Relaxed structures: LiNbO2

A uniaxial stress strained LiNbO2 along [0001]. Positive strain is tensile. The atoms and the rest of the lattice relaxed, so that the only stress is the imposed one.

LiNbO2 (P63/mmc), relaxed in PBE (VASP):
{"group": "P6_3/mmc", "cell": {"a": 2.937, "c": 10.576}, "sites": [["Li", "2a", 0, 0, 0], ["Nb", "2d", "1/3", "2/3", 0.75], ["O", "4f", "1/3", "2/3", 0.123]]}

LiNbO2 (P63/mmc), -1.2% uniaxial strain along [0001], relaxed in PBEsol (Quantum ESPRESSO):
{"group": "P6_3/mmc", "cell": {"a": 2.893, "c": 10.256}, "sites": [["Li", "2a", 0, 0, 0], ["Nb", "2d", "1/3", "2/3", 0.75], ["O", "4f", "1/3", "2/3", 0.1223]]}

LiNbO2 (P63/mmc), -1.2% uniaxial strain along [0001], relaxed in PBE (VASP):
{"group": "P6_3/mmc", "cell": {"a": 2.94, "c": 10.446}, "sites": [["Li", "2a", 0, 0, 0], ["Nb", "2d", "1/3", "2/3", 0.75], ["O", "4f", "1/3", "2/3", 0.122]]}

LiNbO2 (P63/mmc), -2.4% uniaxial strain along [0001], relaxed in PBEsol (Quantum ESPRESSO):
{"group": "P6_3/mmc", "cell": {"a": 2.896, "c": 10.131}, "sites": [["Li", "2a", 0, 0, 0], ["Nb", "2d", "1/3", "2/3", 0.75], ["O", "4f", "1/3", "2/3", 0.1213]]}

LiNbO2 (P63/mmc), -2.4% uniaxial strain along [0001], relaxed in PBE (VASP):
{"group": "P6_3/mmc", "cell": {"a": 2.943, "c": 10.319}, "sites": [["Li", "2a", 0, 0, 0], ["Nb", "2d", "1/3", "2/3", 0.75], ["O", "4f", "1/3", "2/3", 0.121]]}

LiNbO2 (P63/mmc), -3.6% uniaxial strain along [0001], relaxed in PBEsol (Quantum ESPRESSO):
{"group": "P6_3/mmc", "cell": {"a": 2.9, "c": 10.007}, "sites": [["Li", "2a", 0, 0, 0], ["Nb", "2d", "1/3", "2/3", 0.75], ["O", "4f", "1/3", "2/3", 0.1204]]}

LiNbO2 (P63/mmc), -3.6% uniaxial strain along [0001], relaxed in PBE (VASP):
{"group": "P6_3/mmc", "cell": {"a": 2.947, "c": 10.192}, "sites": [["Li", "2a", 0, 0, 0], ["Nb", "2d", "1/3", "2/3", 0.75], ["O", "4f", "1/3", "2/3", 0.12]]}

LiNbO2 (P63/mmc), -3.6% uniaxial strain along [0001], other dimensions held, relaxed in PBEsol (Quantum ESPRESSO):
{"group": "P6_3/mmc", "cell": {"a": 2.89, "c": 10.007}, "sites": [["Li", "2a", 0, 0, 0], ["Nb", "2d", "1/3", "2/3", 0.75], ["O", "4f", "1/3", "2/3", 0.1201]]}

LiNbO2 (P63/mmc), -3.6% uniaxial strain along [0001], other dimensions held, relaxed in PBE (VASP):
{"group": "P6_3/mmc", "cell": {"a": 2.937, "c": 10.192}, "sites": [["Li", "2a", 0, 0, 0], ["Nb", "2d", "1/3", "2/3", 0.75], ["O", "4f", "1/3", "2/3", 0.1198]]}
